Relaxed structures from a DFT study of P on O's site in HfSiO4 (I41/amd)

They can include metastable forms and reference structures, such as a clean host or a free molecule. Learned potentials proposed many of the starting structures, and made any amorphous part.

A periodic cell (Hf42O167PSi42, charge +4, atomic moments summing to 0.6 μB), relaxed in r2SCAN:
252
Lattice="-13.1625 0 5.9708 -6.5812 -13.1625 0 3.2906 3.2906 14.927" pbc="T T T"
O -4.515 -8.149 0.327
Si -3.288 -4.85 0.71
O -6.305 -10.249 1.703
O -9.866 -12.712 1.79
O -3.279 -6.075 1.794
O -3.288 -3.675 1.823
P -6.963 -11.769 1.893
Si -6.573 -4.898 2.235
Hf -3.311 -1.618 2.228
O -7.799 -8.078 2.584
O -1.189 -1.605 2.614
O -5.32 -8.239 2.652
O -5.368 -1.617 2.654
Si -5.11 -9.973 2.994
O -7.765 -11.667 3.24
O -11.968 -11.513 3.317
O -5.358 -4.952 3.316
O -7.784 -4.938 3.318
Hf -9.925 -11.516 3.708
Si -6.666 -8.098 3.698
Hf -9.874 -4.927 3.727
Hf -3.287 -4.885 3.746
Si -6.588 -1.622 3.731
O -9.825 -9.44 4.106
O -9.861 -7.012 4.136
O -3.286 -7.045 4.093
O -3.283 -2.841 4.134
O -3.287 -0.416 4.124
O -9.878 -2.85 4.15
O -6.333 -9.587 4.324
O -13.169 -9.456 4.81
O -13.158 -7.039 4.803
O -6.576 -2.847 4.805
O 0.04 -0.457 4.808
O -6.604 -0.413 4.821
O -6.601 -7.04 4.866
Hf -6.541 -11.631 5.244
Si -9.838 -8.236 5.203
Hf -13.158 -4.981 5.192
Hf -6.589 -4.883 5.231
Si -9.876 -1.634 5.227
Si -3.286 -1.625 5.217
Hf -13.194 -11.519 5.251
O -11.086 -11.508 5.615
O -8.632 -11.503 5.569
O -11.093 -4.958 5.633
O -8.652 -4.941 5.628
O -4.512 -4.939 5.621
O -2.087 -4.933 5.612
O -17.845 -11.588 5.707
O -15.355 -11.41 5.715
O -8.591 -8.28 6.251
O -15.242 -8.224 6.285
O -11.052 -8.247 6.287
O -4.57 -8.222 6.286
O -11.099 -1.63 6.311
O -8.665 -1.647 6.316
O -4.505 -1.63 6.291
O -2.063 -1.638 6.285
Si -9.846 -11.516 6.676
Hf -13.108 -8.251 6.677
Si -9.871 -4.963 6.704
Si -3.294 -4.937 6.706
Hf -13.16 -1.816 6.731
Hf -6.574 -1.63 6.719
Si -16.603 -11.525 6.752
Hf -6.589 -8.149 6.835
O -6.555 -10.283 7.033
O -13.153 -10.298 7.125
O -13.184 -6.2 7.12
O -6.582 -6.119 7.149
O -13.158 -3.779 7.128
O -6.582 -3.7 7.121
O -6.603 0.443 7.129
O 0.004 0.436 7.117
O -9.845 -10.303 7.762
O -16.859 -10.227 7.834
O -9.852 -6.188 7.775
O -3.291 -6.171 7.759
O -9.885 -3.745 7.781
O -3.295 -3.723 7.786
O -3.257 0.433 7.76
O -9.853 0.455 7.852
Hf -16.311 -8.025 8.1
Si -13.137 -11.51 8.211
Si -6.557 -11.48 8.174
Hf -9.876 -8.252 8.209
Hf -3.285 -8.24 8.182
Si -13.166 -5.002 8.213
Si -6.584 -4.896 8.223
Hf -9.85 -1.704 8.191
Hf -3.288 -1.641 8.194
O -14.381 -8.285 8.629
O -11.949 -8.24 8.598
O -7.795 -8.217 8.626
O -5.371 -8.217 8.637
O -11.943 -1.65 8.592
O -7.797 -1.65 8.624
O -5.365 -1.626 8.613
O -1.213 -1.649 8.608
O -14.365 -11.467 9.282
O -11.923 -11.528 9.281
O -14.392 -4.964 9.273
O -11.949 -4.984 9.278
O -7.805 -4.919 9.29
O -5.366 -4.917 9.293
O -1.193 1.688 9.252
O 1.235 1.676 9.265
O -18.329 -11.548 9.443
Si -13.143 -8.251 9.701
Si -6.587 -8.218 9.724
Hf -9.874 -4.985 9.698
Hf -3.3 -4.925 9.689
Si -13.148 -1.665 9.689
Si -6.574 -1.639 9.703
Si 0 -1.64 9.694
Hf -3.258 1.636 9.672
Hf -16.294 -11.777 9.871
O -16.804 -9.5 10.049
O -9.885 -9.458 10.095
O -9.89 -7.041 10.102
O -3.288 -7.004 10.067
O -9.889 -2.937 10.106
O -3.296 -2.863 10.111
O -9.837 -0.557 10.146
O -3.277 -0.429 10.092
O -13.143 -9.467 10.772
O -6.595 -9.437 10.784
O -13.181 -7.029 10.766
O -6.602 -6.999 10.783
O -13.168 -2.884 10.754
O -6.57 -2.853 10.783
O -6.598 -0.416 10.777
O 0.007 -0.419 10.77
Si -3.298 -8.222 11.119
Si -9.903 -8.251 11.188
Si -16.544 -8.245 11.158
Hf -13.162 -4.954 11.19
Hf -6.598 -4.921 11.197
Si -9.868 -1.777 11.232
Si -3.29 -1.639 11.18
Hf -6.501 1.638 11.222
Hf 0.011 1.65 11.186
O -11.101 -4.969 11.605
O -8.668 -4.958 11.605
O -4.519 -4.977 11.62
O -2.088 -4.957 11.621
O -4.473 1.645 11.602
O -2.051 1.654 11.588
O 2.082 1.673 11.634
O -17.623 -11.624 11.693
O -15.194 -11.559 11.653
O -15.289 -8.339 12.178
O -4.521 -8.227 12.203
O -11.119 -8.244 12.265
O -8.688 -8.238 12.266
O -11.091 -1.7 12.285
O -8.65 -1.711 12.292
O -4.503 -1.624 12.267
O -2.076 -1.637 12.265
Hf -13.179 -8.243 12.669
Hf -6.652 -8.217 12.663
Si -9.885 -4.961 12.685
Si -3.305 -4.948 12.689
Hf -13.161 -1.68 12.705
Hf -6.576 -1.646 12.693
Hf 0 -1.63 12.663
Si -3.256 1.661 12.679
Si -9.828 1.605 12.757
O -13.155 -10.311 13.101
O -6.576 -10.282 13.099
O -13.2 -6.169 13.085
O -6.612 -6.151 13.089
O -13.176 -3.738 13.087
O -6.581 -3.718 13.098
O -6.555 0.425 13.111
O 0.01 0.442 13.093
O -16.431 -10.312 13.779
O -9.859 -10.293 13.765
O -9.888 -6.17 13.771
O -3.301 -6.146 13.838
O -9.883 -3.745 13.768
O -3.314 -3.712 13.758
O -9.813 0.395 13.822
O -3.27 0.448 13.76
Hf -3.368 -8.244 13.965
Hf -3.289 -1.589 14.147
Hf -9.906 -8.229 14.183
Si -13.183 -4.954 14.17
Si -6.607 -4.938 14.165
Hf -9.862 -1.676 14.204
Si -6.573 1.642 14.193
Si 0.007 1.661 14.172
O -5.395 -8.182 14.514
O -14.395 -8.23 14.56
O -11.971 -8.227 14.584
O -7.825 -8.211 14.584
O -11.945 -1.647 14.588
O -7.786 -1.644 14.597
O -5.347 -1.645 14.599
O -1.217 -1.608 14.574
O -5.372 -4.952 15.236
O -11.967 -4.949 15.25
O -14.396 -4.938 15.255
O -7.806 -4.935 15.263
O -7.787 1.645 15.279
O -5.357 1.652 15.269
O -1.204 1.663 15.261
O 1.232 1.655 15.257
Si -6.595 -8.203 15.636
Hf -3.339 -4.805 15.598
Si -13.185 -8.226 15.662
Hf -9.899 -4.949 15.657
Si -6.572 -1.634 15.673
Hf -9.857 1.627 15.698
Hf -3.291 1.669 15.67
O -16.45 -9.447 16.049
O -9.905 -9.435 16.094
O -9.908 -7.01 16.096
O -9.873 -2.876 16.083
O -3.251 -2.835 16.078
O -9.872 -0.436 16.115
O -3.283 -0.405 16.081
O -6.547 -7.002 16.734
O -13.173 -2.856 16.744
O -6.579 -2.856 16.748
O -13.182 -9.433 16.757
O -13.189 -7.013 16.751
O -6.576 -0.425 16.763
Hf -13.179 -4.927 17.143
Hf -6.634 -4.913 17.147
Si -9.906 -8.223 17.175
Si -9.87 -1.665 17.168
Hf -6.576 1.651 17.171
O -11.111 -4.953 17.576
O -8.669 -4.955 17.574
O -8.655 1.686 17.621
O -4.514 1.659 17.585
O -15.27 -8.224 18.212
O -11.084 -1.671 18.25
O -8.654 -1.671 18.249
O -11.111 -8.222 18.284
Hf -13.169 -8.219 18.644
Si -9.891 -4.958 18.642
Si -9.874 1.651 18.694
O -13.221 -6.158 19.08
O -13.159 -3.708 19.053
O -6.582 2.892 19.097
O -9.862 0.411 19.751
O -9.901 2.85 19.84
Si -13.185 -4.919 20.122
O -11.936 -1.613 20.552

A periodic cell (Hf42O167PSi42, charge -1), relaxed in r2SCAN:
252
Lattice="-13.1625 0 5.9708 -6.5812 -13.1625 0 3.2906 3.2906 14.927" pbc="T T T"
O -4.501 -8.2 0.331
Si -3.291 -4.951 0.741
P -6.615 -12.823 1.238
O -6.577 -10.084 1.234
O -9.832 -12.736 1.819
O -3.282 -6.165 1.822
O -3.313 -3.746 1.831
Si -6.581 -4.9 2.243
Hf -3.257 -1.663 2.225
Si -6.586 -11.206 2.4
O -5.35 -1.638 2.647
O -7.807 -8.15 2.69
O -5.354 -8.147 2.69
O -1.25 -1.877 2.689
O -11.94 -11.522 3.314
O -7.801 -4.915 3.315
O -5.368 -4.922 3.322
O -7.811 -11.203 3.485
O -5.357 -11.215 3.478
Hf -9.861 -11.508 3.748
Hf -9.87 -4.946 3.721
Hf -3.297 -4.935 3.731
Si -6.566 -1.643 3.723
Si -6.581 -8.165 3.757
O -9.844 -2.878 4.114
O -3.257 -0.431 4.136
O -9.91 -9.435 4.154
O -9.885 -7.008 4.154
O -3.28 -7.002 4.156
O -3.329 -2.874 4.157
O -0.002 -0.419 4.744
O -13.163 -9.476 4.803
O -13.162 -7.056 4.802
O -6.585 -6.952 4.835
O -6.575 -2.855 4.808
O -6.571 -0.431 4.807
O -6.578 -9.349 4.883
Hf -13.172 -11.54 5.225
Si -9.884 -8.225 5.233
Hf -13.164 -5.022 5.201
Hf -6.583 -4.915 5.234
Si -9.857 -1.675 5.208
Si -3.291 -1.646 5.218
Hf -6.586 -11.473 5.268
O -11.1 -11.528 5.643
O -17.633 -11.43 5.562
O -11.091 -4.959 5.631
O -8.658 -4.936 5.636
O -4.511 -4.937 5.644
O -2.074 -4.931 5.642
O -15.231 -11.541 5.656
O -8.669 -11.541 5.686
O -15.235 -8.25 6.298
O -11.099 -8.24 6.314
O -8.669 -8.22 6.315
O -4.497 -8.216 6.316
O -11.064 -1.785 6.279
O -8.643 -1.642 6.29
O -4.507 -1.634 6.302
O -2.079 -1.647 6.303
Hf -13.156 -1.913 6.622
Si -16.483 -11.517 6.709
Si -9.896 -11.529 6.735
Hf -13.169 -8.285 6.718
Hf -6.584 -8.206 6.727
Si -9.874 -4.951 6.715
Si -3.292 -4.936 6.717
Hf -6.584 -1.647 6.717
O -13.164 -10.331 7.135
O -6.589 -10.301 7.145
O -13.166 -6.258 7.145
O -6.584 -6.144 7.144
O -13.165 -3.888 7.102
O -6.583 -3.716 7.136
O -6.58 0.409 7.138
O -0.006 0.417 7.126
O -16.471 -10.303 7.799
O -9.892 -10.31 7.811
O -9.879 -6.168 7.793
O -3.288 -6.152 7.795
O -9.852 -3.748 7.807
O -3.294 -3.722 7.797
O -9.917 0.425 7.791
O -3.321 0.421 7.815
Si -13.173 -11.541 8.218
Hf -16.461 -8.231 8.217
Hf -9.878 -8.235 8.214
Hf -3.287 -8.233 8.204
Si -13.165 -5.051 8.228
Si -6.581 -4.93 8.218
Hf -9.902 -1.664 8.198
Hf -3.295 -1.649 8.208
Si -0.006 1.63 8.208
O -14.383 -8.258 8.628
O -11.947 -8.263 8.637
O -7.802 -8.232 8.625
O -5.365 -8.231 8.625
O -7.809 -1.652 8.619
O -5.371 -1.657 8.623
O -1.221 -1.654 8.613
O -11.915 -1.868 8.654
O -14.39 -11.528 9.29
O -11.957 -11.529 9.297
O -14.38 -4.985 9.3
O -11.947 -4.99 9.297
O -7.795 -4.941 9.296
O -5.363 -4.933 9.29
O -1.223 1.628 9.286
O 1.217 1.631 9.273
Hf -16.473 -11.509 9.718
Si -13.168 -8.248 9.708
Si -6.583 -8.235 9.703
Hf -9.869 -4.941 9.701
Hf -3.289 -4.941 9.698
Si -13.163 -1.689 9.676
Si -6.593 -1.654 9.696
Si -0.002 -1.659 9.687
Hf -3.297 1.64 9.706
O -16.423 -9.435 10.129
O -9.867 -9.45 10.123
O -9.868 -7.018 10.116
O -3.289 -7.018 10.094
O -9.839 -2.879 10.128
O -3.291 -2.864 10.112
O -9.907 -0.434 10.104
O -3.292 -0.432 10.114
O -13.168 -9.459 10.791
O -6.588 -9.458 10.772
O -13.166 -7.029 10.786
O -6.586 -7.015 10.776
O -13.16 -2.867 10.824
O -6.587 -2.867 10.78
O -6.588 -0.437 10.776
O 0.001 -0.444 10.765
Si -16.445 -8.219 11.203
Si -9.868 -8.231 11.198
Si -3.288 -8.242 11.167
Hf -13.165 -4.941 11.204
Hf -6.583 -4.941 11.196
Si -9.875 -1.649 11.186
Si -3.293 -1.647 11.191
Hf -6.584 1.635 11.193
Hf 0.002 1.633 11.182
O -15.23 -11.531 11.61
O -11.09 -4.945 11.608
O -8.656 -4.95 11.605
O -4.506 -4.928 11.598
O -2.074 -4.93 11.597
O -4.507 1.642 11.606
O -2.076 1.648 11.602
O -17.663 -11.547 11.651
O -4.519 -8.234 12.221
O -15.23 -8.225 12.285
O -11.087 -8.23 12.273
O -8.655 -8.229 12.28
O -11.086 -1.649 12.272
O -8.657 -1.635 12.268
O -4.511 -1.635 12.266
O -2.075 -1.642 12.266
Hf -13.157 -8.235 12.69
Hf -6.577 -8.227 12.687
Si -9.872 -4.946 12.682
Si -3.289 -4.914 12.678
Hf -13.165 -1.652 12.664
Hf -6.583 -1.65 12.679
Hf -0.004 -1.658 12.672
Si -9.855 1.63 12.699
Si -3.289 1.651 12.682
O -13.153 -10.308 13.099
O -6.559 -10.318 13.098
O -13.16 -6.158 13.099
O -6.597 -6.138 13.082
O -13.163 -3.726 13.111
O -6.581 -3.716 13.096
O -6.573 0.422 13.094
O -0.027 0.411 13.066
O -3.29 -3.678 13.738
O -16.436 -10.31 13.766
O -9.874 -10.297 13.761
O -9.873 -6.16 13.765
O -3.289 -6.107 13.767
O -9.869 -3.729 13.756
O -9.847 0.415 13.779
O -3.287 0.435 13.759
Hf -3.29 -8.203 14.117
Hf -9.862 -8.231 14.184
Si -13.161 -4.945 14.181
Si -6.582 -4.933 14.177
Hf -9.873 -1.66 14.173
Hf -3.29 -1.622 14.174
Si -6.569 1.637 14.174
Si -0.007 1.614 14.163
O -5.405 -8.128 14.514
O -14.372 -8.234 14.593
O -11.941 -8.232 14.589
O -7.804 -8.245 14.612
O -11.946 -1.659 14.582
O -7.796 -1.663 14.584
O -5.363 -1.645 14.586
O -1.215 -1.646 14.585
O 1.198 1.496 15.234
O -7.786 1.636 15.246
O -1.222 1.653 15.243
O -14.378 -4.949 15.257
O -11.944 -4.947 15.257
O -7.799 -4.944 15.254
O -5.37 -4.909 15.259
O -5.354 1.637 15.254
Si -13.155 -8.236 15.671
Si -6.552 -8.224 15.664
Hf -9.868 -4.95 15.665
Hf -3.289 -4.858 15.655
Si -6.581 -1.656 15.664
Hf -9.864 1.622 15.657
Hf -3.279 1.659 15.672
O -16.452 -9.461 16.065
O -9.876 -9.443 16.086
O -9.874 -7.016 16.087
O -9.872 -2.886 16.069
O -3.29 -2.811 16.079
O -9.872 -0.461 16.075
O -3.286 -0.4 16.087
O -13.151 -9.457 16.743
O -13.151 -7.017 16.745
O -13.169 -2.875 16.739
O -6.58 -2.868 16.749
O -6.583 -0.438 16.737
O -6.565 -7.009 16.753
Si -9.867 -8.231 17.169
Hf -13.16 -4.947 17.163
Hf -6.571 -4.942 17.171
Si -9.872 -1.676 17.153
Hf -6.572 1.636 17.153
O -11.089 1.586 17.531
O -8.647 1.587 17.529
O -11.085 -4.954 17.57
O -8.653 -4.954 17.57
O -4.496 1.651 17.576
O -15.219 -8.235 18.19
O -11.084 -8.237 18.248
O -11.092 -1.698 18.228
O -8.654 -1.696 18.23
Si -9.868 -4.975 18.645
Si -9.867 1.598 18.604
Hf -13.163 -8.23 18.657
O -13.147 -6.144 19.053
O -13.163 -3.724 19.064
O -6.596 2.845 19.069
O -9.869 0.337 19.649
O -9.865 2.82 19.631
Si -13.161 -4.939 20.147
O -11.948 -1.673 20.553

A periodic cell (Hf16O63PSi16, charge +3), relaxed in r2SCAN:
96
Lattice="6.5812 -6.5812 5.9708 6.5812 6.5812 5.9708 -6.5812 -6.5812 5.9708" pbc="T T T"
P 0.866 0.63 1.289
O -1.17 -1.581 2.617
O 1.253 -1.812 2.717
Si 0.009 -1.689 3.743
Hf 3.399 1.638 3.715
O 3.229 -0.425 4.125
O 3.33 -2.873 4.161
O -0.078 -2.897 4.82
O 0.044 -0.462 4.834
Hf -0.013 -4.926 5.216
Si 3.267 -1.637 5.218
O -2.186 -4.929 5.532
O 2.016 1.656 5.497
O 4.455 -4.958 5.643
O 2.027 -4.921 5.646
O 4.476 1.657 5.603
O -4.74 -5.122 6.14
O 2.049 -1.685 6.303
O 4.485 -1.562 6.286
Hf 6.576 -1.479 6.648
Si 3.219 1.659 6.63
Si 3.24 -4.936 6.729
Hf 6.607 4.82 6.714
Si -3.175 -4.951 6.779
Hf -0.003 -1.665 6.763
O -0.043 -6.102 7.135
O -0.046 -3.704 7.121
O 6.592 0.502 7.07
O 6.59 2.858 7.127
O 6.324 -3.464 7.197
O 3.192 0.454 7.733
O 3.26 2.863 7.732
O -3.084 -6.182 7.817
O 3.223 -6.159 7.793
O -3.186 -3.714 7.805
O 3.317 -3.72 7.8
Hf -3.28 -8.289 8.221
Hf 3.31 -8.214 8.196
Si 0.006 -4.887 8.217
Hf 3.27 -1.635 8.185
Si 6.598 1.648 8.202
O 7.816 -1.47 8.532
O -1.203 -8.214 8.637
O 1.227 -8.178 8.633
Si 6.397 -4.139 8.633
O 1.215 -1.606 8.648
O 5.339 -1.426 8.595
O 7.793 -5.102 8.685
O -1.208 -1.568 8.66
O 5.331 -5.105 9.319
O -1.186 -4.887 9.317
O 1.22 -4.887 9.28
O 5.371 1.606 9.255
O 7.773 1.61 9.313
Hf 3.332 1.633 9.545
Si 6.602 -1.548 9.585
Si 0.013 -8.163 9.708
Hf 3.248 -4.955 9.711
Si 0.01 -1.551 9.744
Hf 9.84 1.637 9.7
O 6.651 -3.183 10.031
O 3.292 -9.482 10.096
O 3.31 -7.031 10.108
O 3.38 -2.857 10.069
O 9.824 -2.863 10.086
O 3.247 -0.399 10.132
O 9.864 -0.424 10.125
O 0.004 -6.929 10.747
O 0.008 -9.359 10.798
O -0.001 -2.809 10.788
O 6.608 -0.583 10.86
O 0.021 -0.353 10.876
Hf -0.171 -11.361 11.172
Si 3.307 -8.254 11.181
Hf 0.007 -4.879 11.184
Si 3.343 -1.663 11.176
Si 9.857 -1.654 11.188
Hf 6.479 -5.098 11.342
O 2.069 -4.916 11.594
O 4.491 -4.931 11.647
O 2.08 -8.266 12.244
O 4.589 -1.706 12.234
O 4.521 -8.212 12.275
O 2.144 -1.757 12.273
O 8.624 -1.693 12.258
O 11.082 -1.645 12.272
Si 3.255 -4.935 12.703
Hf 6.595 -1.554 12.808
O 6.608 -3.695 13.04
O 6.6 -6.125 13.159
O 3.272 -6.15 13.77
O 3.277 -3.741 13.795
Hf 3.317 -8.192 14.166
Si 6.603 -4.864 14.209
O 5.354 -4.871 15.25
O 7.792 -4.848 15.338

A periodic cell (Hf16O63PSi16, charge +5), relaxed in HSE06:
96
Lattice="6.5812 -6.5812 5.9708 6.5812 6.5812 5.9708 -6.5812 -6.5812 5.9708" pbc="T T T"
O -1.218 -1.636 2.572
O 1.176 -1.607 2.595
Si -0.026 -1.678 3.689
Hf 3.452 1.384 3.833
O 3.252 -2.943 4.124
O 3.294 -0.56 4.152
O -0.011 -2.89 4.763
O 0.006 -0.476 4.785
Hf -0.031 -4.926 5.244
Si 3.274 -1.777 5.235
O 2.099 -4.987 5.608
O 2.082 1.536 5.606
O -4.651 -5.021 5.674
O 4.591 -4.963 5.681
O -2.171 -4.828 5.702
O 4.513 1.586 5.65
O 2.069 -1.711 6.306
O 4.499 -1.745 6.287
Hf 6.529 -1.56 6.648
Si 3.308 -4.978 6.695
Si -3.42 -4.948 6.719
Hf 0.033 -1.681 6.691
Si 3.27 1.592 6.724
Hf 6.548 4.779 6.696
O -0.042 -6.128 7.147
O 0.017 -3.718 7.112
O 6.606 0.419 7.117
O 6.577 2.81 7.131
O 6.838 -3.687 7.637
O 3.295 -6.204 7.752
O -3.257 -6.128 7.821
O 3.311 -3.771 7.788
O 3.279 0.389 7.798
O 3.266 2.815 7.779
P 6.511 -5.222 8.113
Hf -3.32 -8.277 8.171
Hf 3.26 -8.271 8.18
Si 0.009 -4.909 8.203
Hf 3.252 -1.673 8.219
Si 6.56 1.605 8.226
O 1.178 -8.252 8.649
O -1.218 -1.697 8.644
O 7.835 -1.654 8.609
O 1.192 -1.607 8.635
O 5.363 -1.52 8.558
O -1.237 -8.274 8.652
Si 8.055 -3.343 8.937
O 5.427 -5.118 9.207
O 7.826 -5.053 9.213
O 1.206 -4.959 9.283
O -1.213 -4.867 9.277
O 5.355 1.599 9.311
O 7.774 1.557 9.291
Hf 3.253 -4.968 9.643
Si -0.026 -8.26 9.73
Si 0.002 -1.648 9.727
Si 6.488 -1.541 9.668
Hf 3.284 1.621 9.681
Hf 9.825 1.619 9.686
O 9.452 -2.983 10.035
O 3.248 -9.464 10.089
O 3.302 -7.031 10.074
O 3.316 -2.869 10.088
O 9.879 -0.522 10.057
O 3.288 -0.433 10.134
O 6.853 -3.052 10.236
O -0.062 -7.019 10.771
O 0.019 -2.886 10.777
O -0.007 -9.452 10.851
O -0.048 -0.459 10.864
O 6.521 -0.508 10.854
Hf -0.03 -11.543 10.961
Si 3.268 -8.24 11.145
Hf 6.556 -5.062 11.215
Hf 0.042 -4.944 11.188
Si 3.283 -1.664 11.185
Si 9.753 -1.712 11.157
O 4.511 -4.906 11.538
O 2.083 -4.939 11.568
O 2.072 -8.182 12.248
O 4.505 -8.248 12.232
O 11.02 -1.815 12.162
O 4.514 -1.713 12.256
O 8.571 -1.673 12.255
O 2.06 -1.65 12.263
Si 3.3 -4.881 12.621
Hf 6.546 -1.582 12.81
O 6.571 -3.724 12.964
O 6.529 -6.167 13.062
O 3.322 -6.097 13.708
O 3.253 -3.722 13.74
O 2.862 -10.26 13.806
Hf 3.437 -8.045 14.041
Si 6.558 -4.91 14.081
O 5.349 -4.918 15.175
O 7.758 -4.925 15.179

A periodic cell (Hf16O63PSi16, charge +4, net moment 1 μB), relaxed in HSE06:
96
Lattice="6.5812 -6.5812 5.9708 6.5812 6.5812 5.9708 -6.5812 -6.5812 5.9708" pbc="T T T"
O 1.186 -1.653 2.593
O -1.212 -1.625 2.57
Si -0.016 -1.673 3.683
Hf 3.433 1.392 3.893
O 3.226 -2.934 4.11
O 3.314 -0.565 4.169
O -0.029 -2.885 4.763
O 0.024 -0.481 4.779
Si 3.278 -1.785 5.238
Hf -0.059 -4.923 5.25
O 4.455 -4.948 5.519
O 2.027 -4.977 5.621
O -4.683 -5.028 5.681
O -2.207 -4.84 5.71
O 2.116 1.527 5.714
O 4.546 1.588 5.693
O 4.504 -1.761 6.291
O 2.074 -1.714 6.312
Si -3.458 -4.954 6.743
Si 3.272 -4.973 6.659
Hf 0.027 -1.671 6.686
Hf 6.542 -1.58 6.664
Hf 6.56 4.779 6.7
Si 3.32 1.593 6.779
O -0.011 -3.715 7.119
O 6.611 0.409 7.125
O 6.575 2.805 7.131
O -0.064 -6.134 7.156
O 3.309 -6.201 7.718
O 6.867 -3.683 7.663
O -3.264 -6.136 7.835
P 6.221 -5.201 7.827
O 3.322 -3.772 7.762
O 3.323 0.384 7.843
O 3.306 2.823 7.821
Hf -3.317 -8.266 8.177
Hf 3.265 -8.267 8.181
Si -0.003 -4.91 8.209
Hf 3.258 -1.675 8.222
Si 6.548 1.601 8.228
O -1.218 -1.69 8.647
O 7.838 -1.679 8.618
O 1.196 -1.612 8.637
O 5.367 -1.52 8.563
O -1.231 -8.285 8.652
O 1.182 -8.258 8.651
Si 8.046 -3.409 8.956
O 5.413 -5.113 9.169
O 1.218 -4.961 9.267
O -1.204 -4.864 9.298
O 5.345 1.601 9.319
O 7.759 1.563 9.29
O 7.99 -4.986 9.412
Hf 3.279 -4.966 9.634
Si -0.023 -8.267 9.732
Si 0.004 -1.655 9.725
Si 6.5 -1.542 9.67
Hf 3.268 1.622 9.719
Hf 9.809 1.625 9.659
O 9.503 -2.941 10.043
O 3.245 -9.457 10.106
O 3.303 -7.031 10.064
O 3.32 -2.87 10.081
O 9.867 -0.499 10.057
O 3.284 -0.439 10.146
O 6.834 -3.03 10.272
O -0.051 -7.028 10.775
O 0.032 -2.888 10.779
Hf -0.087 -11.554 10.947
O -0.015 -9.462 10.854
O -0.054 -0.464 10.859
O 6.523 -0.497 10.851
Si 3.269 -8.228 11.153
Hf 6.629 -5.057 11.151
Hf 0.058 -4.952 11.182
Si 3.288 -1.672 11.188
Si 9.767 -1.694 11.157
O 4.539 -4.916 11.513
O 2.104 -4.94 11.559
O 2.068 -8.168 12.247
O 4.502 -8.237 12.239
O 11.032 -1.793 12.168
O 2.064 -1.657 12.262
O 4.52 -1.714 12.255
O 8.586 -1.663 12.262
Si 3.334 -4.89 12.605
Hf 6.553 -1.592 12.801
O 6.551 -6.172 13.044
O 6.588 -3.719 12.951
O 3.325 -6.106 13.694
O 3.275 -3.721 13.717
O 2.873 -10.244 13.794
Hf 3.424 -8.066 14.063
Si 6.573 -4.914 14.054
O 5.351 -4.921 15.135
O 7.756 -4.928 15.177

A periodic cell (Hf16O63PSi16, charge +3), relaxed in HSE06:
96
Lattice="6.5812 -6.5812 5.9708 6.5812 6.5812 5.9708 -6.5812 -6.5812 5.9708" pbc="T T T"
O 1.141 -1.571 2.548
Hf 3.295 1.64 3.716
Si 0.088 -1.545 3.762
O 3.267 -2.878 4.143
O 3.274 -0.451 4.142
O -0.034 -2.811 4.732
O 0.07 -0.354 4.826
Hf -0.005 -4.915 5.224
Si 3.295 -1.666 5.22
O -4.526 -5.006 5.646
O -2.087 -4.923 5.629
O 4.614 -4.885 5.62
O 2.093 1.65 5.643
O 4.516 1.62 5.623
O 2.137 -5.002 5.675
O 2.086 -1.683 6.298
O 4.513 -1.706 6.299
Hf 6.695 4.679 6.496
Si -3.297 -4.943 6.715
Si 3.387 -4.86 6.654
Hf 6.598 -1.663 6.724
Hf 0 -1.618 6.709
Si 3.308 1.598 6.701
O 0.003 -6.122 7.104
O 6.6 -3.849 7.082
O 0.024 -3.702 7.106
O 6.581 0.38 7.139
O 6.558 2.784 7.127
P 5.503 -6.552 7.623
O 3.879 -6.233 7.611
O -3.304 -6.15 7.798
O 3.288 -3.813 7.849
O -3.298 -3.726 7.78
O 3.324 0.397 7.782
O 3.295 2.8 7.811
Hf 3.159 -8.388 8.213
Hf -3.278 -8.222 8.216
Si 0.016 -4.917 8.188
Hf 3.301 -1.655 8.193
Si 6.59 1.58 8.224
Si 6.462 -4.71 8.419
O -1.228 -8.213 8.617
O 1.188 -8.197 8.61
O 5.388 -1.712 8.627
O 7.801 -1.662 8.611
O -1.204 -1.633 8.594
O 1.232 -1.603 8.587
O 5.329 -7.82 8.701
O 1.25 -5.008 9.246
O -1.195 -4.939 9.271
O 7.76 -4.908 9.316
O 5.372 1.645 9.284
O 7.794 1.637 9.308
O 5.308 -4.552 9.52
Si 0.019 -1.622 9.644
Si -0.028 -8.212 9.688
Si 6.604 -1.621 9.706
Hf 3.327 1.608 9.706
Hf 9.869 1.618 9.684
Hf 3.249 -4.856 9.869
O 3.306 -9.427 10.095
O 3.232 -6.99 10.052
O 9.85 -2.875 10.099
O 3.232 -2.826 10.132
O 3.338 -0.424 10.095
O 9.951 -0.449 10.164
O 0.026 -9.433 10.748
O 0.063 -2.911 10.658
O -0.017 -7.031 10.785
O 6.676 -2.79 10.832
O 0.022 -0.45 10.782
O 6.576 -0.39 10.758
Hf 0.061 -11.452 11.035
Si 3.285 -8.187 11.168
Hf -0.028 -5.014 11.159
Si 9.9 -1.693 11.203
Si 3.329 -1.61 11.186
Hf 6.594 -4.861 11.29
O 2.044 -4.916 11.648
O 4.472 -4.959 11.696
O 2.076 -8.231 12.249
O 4.506 -8.175 12.235
O 11.099 -1.882 12.297
O 2.111 -1.611 12.25
O 4.52 -1.642 12.27
O 8.694 -1.594 12.306
Si 3.252 -4.942 12.746
Hf 6.571 -1.596 12.661
O 6.596 -6.127 13.104
O 6.602 -3.682 13.115
O 3.239 -6.157 13.811
O 3.243 -3.714 13.79
Hf 3.298 -8.244 14.172
Si 6.593 -4.914 14.157
O 5.382 -4.918 15.227
O 7.818 -4.91 15.224
